Relaxed structures: NbB2

In NbB2, one Nb atom in 8 was replaced by Mg, Pd or Pt. All runs used one cell of 24 atoms, in which the atoms and the lattice relaxed.

NbB2 (P6/mmm), relaxed in PBEsol (VASP):
{"group": "P6/mmm", "cell": {"a": 3.094, "c": 3.29}, "sites": [["B", "2d", "1/3", "2/3", 0.5], ["Nb", "1a", 0, 0, 0]]}

Mg substituting for Nb in NbB2 (P6/mmm), 1 in 8, relaxed in PBEsol (VASP):
{"group": "P6/mmm", "cell": {"a": 6.17, "c": 6.609}, "sites": [["B", "4h", "1/3", "2/3", 0.2502], ["B", "12o", 0.1658, 0.3315, 0.2494], ["Mg", "1a", 0, 0, 0], ["Nb", "1b", 0, 0, 0.5], ["Nb", "3f", 0, 0.5, 0], ["Nb", "3g", 0, 0.5, 0.5]]}

Pd substituting for Nb in NbB2 (P6/mmm), 1 in 8, relaxed in PBEsol (VASP):
{"group": "Amm2", "cell": {"a": 6.673, "b": 10.667, "c": 6.207}, "sites": [["B", "8f", 0.2486, 0.0829, 0.2504], ["B", "8f", 0.2515, 0.166, 0.0033], ["B", "8f", 0.2517, 0.1669, 0.5019], ["B", "8f", 0.2595, 0.0848, 0.7501], ["Nb", "2a", 0, 0, 0.4816], ["Nb", "2b", 0.5, 0, 0.0099], ["Nb", "2b", 0.5, 0, 0.5062], ["Nb", "4d", 0, 0.2467, 0.2493], ["Nb", "4e", 0.5, 0.2489, 0.7514], ["Pd", "2a", 0, 0, 0.9122]]}

Pt substituting for Nb in NbB2 (P6/mmm), 1 in 8, relaxed in PBEsol (VASP):
24
Lattice="6.1602 0.0247 0 -3.0587 5.373 0 0 0 6.708" pbc="T T T"
B 1.543 0.867 1.741
B 4.602 0.87 1.693
B 3.069 1.771 1.685
B -0.009 3.562 1.693
B 3.076 3.579 1.673
B -1.556 4.443 1.689
B 1.544 4.467 1.674
B -0.024 1.791 1.766
Nb 1.511 2.632 3.352
Nb 4.618 2.665 3.352
Nb 3.06 5.307 3.352
Nb -0.006 5.354 3.352
B -0.024 1.791 4.937
B 1.543 0.867 4.963
B 4.602 0.87 5.011
B 3.069 1.771 5.019
B -0.009 3.562 5.011
B 3.076 3.579 5.03
B -1.556 4.443 5.015
B 1.544 4.467 5.03
Pt 0.214 0.583 6.706
Nb 1.617 2.823 6.706
Nb 4.575 2.75 6.706
Nb 0.029 5.353 6.706
